Crystal record: BaTeWO6 (P3)

The starting structure is a calculated one from the Alexandria database (agm005093484).

We optimised the atoms and lattice with plane-wave PBEsol in our DFT code, keeping the symmetry. We then ran the hybrid HSE06 (our DFT code) on the result. For comparison we relaxed it with the machine-learned potential PET-OMAD-S+D3(BJ).

Computing times, on virtual CPUs of a shared AMD EPYC server
Method | k-points | One run
PBEsol (our DFT code) | 6×6×5 | 39 s on 1 CPU
r2SCAN (our DFT code) | 6×6×5 | 38 s on 1 CPU
MS0 (VASP) | 6×6×5 | not given
HSE06 (our DFT code) | 3×3×3 | 53 s on 1 CPU
RS-DDH (our DFT code) | 3×3×3 | 45 s on 1 CPU
HSE06+BSE (VASP) | 6×6×5 | not given
PET-OMAD-S+D3(BJ) | n/a | under 1 s on 1 CPU
One run is the wall time to compute the 9-atom cell from scratch, at fixed geometry with those k-points, plus any analysis of its bands, orbitals and charges, which differs between methods. One run of RS-DDH (our DFT code) leaves out the run for its permittivity. The time of a method with +BSE in its name includes its semilocal bands and screening, but not the run whose gap it borrows.

Spin-orbit coupling is left out of the properties listed below, though the crystal holds Te and W. A static permittivity above about 25 can be sensitive to the pseudopotential for Ba. Programs then differ by 10 to 40%, and two that agree can share an error.

The crystal is trigonal, P3 (No. 143), with a = 5.592 Å, c = 5.351 Å. Its sites are O 3d (0.0019, 0.5541, 0.238), 3d (0.0869, 0.3535, 0.651); Te 1c (2/3, 1/3, 0.428); Ba 1a (0, 0, 0.017); W 1b (1/3, 2/3, 0.499).

Property | Method and value
Band gap (eV) | PBEsol gives 3.02, HSE06 gives 4.22
Formation energy (eV/atom) | PBEsol gives −2.107
Volume per atom (Å³) | PBEsol gives 16.10, PET-OMAD-S+D3(BJ) gives 15.57
Mean static permittivity | PBEsol gives 30.8
Bulk modulus (GPa) | PBEsol gives 50, PET-OMAD-S+D3(BJ) gives 53
Harmonic-mean electron mass (m_e) | PBEsol gives 2.754

In PBEsol the gap is indirect; the valence edge is mainly O p; the conduction edge is mainly W d and O p. In VASP, PBEsol gives a harmonic-mean electron mass of 5.533 m_e. r2SCAN in our DFT code disagrees on the harmonic-mean electron mass, giving 1.214 m_e. Excitons were added by the Bethe-Salpeter equation (HSE06+BSE, in VASP), on PBEsol bands moved rigidly to the gap of HSE06. In tests, such excitons' binding energies lay up to 35% above those of published calculations. The ions are held still. In a polar crystal their screening weakens the real binding, at times severalfold if it is well under 1 eV. The equation's k-mesh and limited bands can put its refractive index 5% off, or 10% near the absorption edge. HSE06's gap is often 1 to 3 eV too narrow in a wide-gap crystal, and about 1 eV in a thin film, which puts the excitons too low by as much, and an index up to 15% too high. In HSE06+BSE, the lowest direct exciton's binding energy is 1.16 eV, the lowest bright exciton's energy is 3.52 eV and the mean refractive index at 589 nm is 2.25. The binding energy counts from the smallest direct gap, and that exciton is dark or weak.

At 0 K, PBEsol finds no imaginary vibration at the zone centre.